Crystal record: Sb2CuSn (Fm-3m)

This crystal was modelled from Ag2CuSn (Fm-3m; itself made from Ni2CuSn by substitution) by replacing Ag by Sb.

Method
We optimised the atoms and lattice with plane-wave PBEsol in VASP, keeping the symmetry. For comparison we relaxed it with the machine-learned potential MACE-MPA-0.

Computing times, on virtual CPUs of a shared server
Method | k-points | One run
PBEsol (VASP) | 10×10×10 | 44 s on 1 CPU
MS2 (VASP) | 10×10×10 | 5.9 min on 1 CPU
MACE-MPA-0 | n/a | under 1 s on 1 CPU
One run is the wall time to compute the 4-atom cell from scratch, at fixed geometry with those k-points, plus any analysis of its bands, orbitals and charges, which differs between methods.

A machine-learned potential finds that this structure, once disturbed, distorts and gains at least 225 meV per atom. The density of states is a broadened average over interpolated bands, and can be 20% or more from the value at the Fermi level itself. PBEsol: This metal's shear constants change too much with the k-mesh or smearing to give. The Fermi velocity is from interpolated bands, which at times puts it 10 to 20% too low.

Structure
The crystal is cubic (Fm-3m). Its primitive cell in POSCAR format:
Sb2CuSn
1.0
0 3.5672 3.5672
3.5672 0 3.5672
3.5672 3.5672 0
Cu Sb Sn
1 2 1
Direct
0 0 0
0.25 0.25 0.25
0.75 0.75 0.75
0.5 0.5 0.5

Stability
At 0 K, PBEsol finds it unstable against strain. In PBEsol it is unstable against its elements.

Properties
Property | PBEsol | MACE-MPA-0
Formation energy (eV/atom) | 0.315 | 0.316
Volume per atom (Å³) | 22.70 | 23.85
Density of states at E_F (states/eV per atom) | 0.46 | n/a
Highest phonon at Γ (cm⁻¹) | n/a | 93
Mean Fermi velocity (10⁵ m/s) | 9.3 | n/a

It has no band gap in PBEsol. With 13×13×13 k-points in place of 10×10×10, PBEsol gives a density of states at E_F of 0.51 states/eV per atom.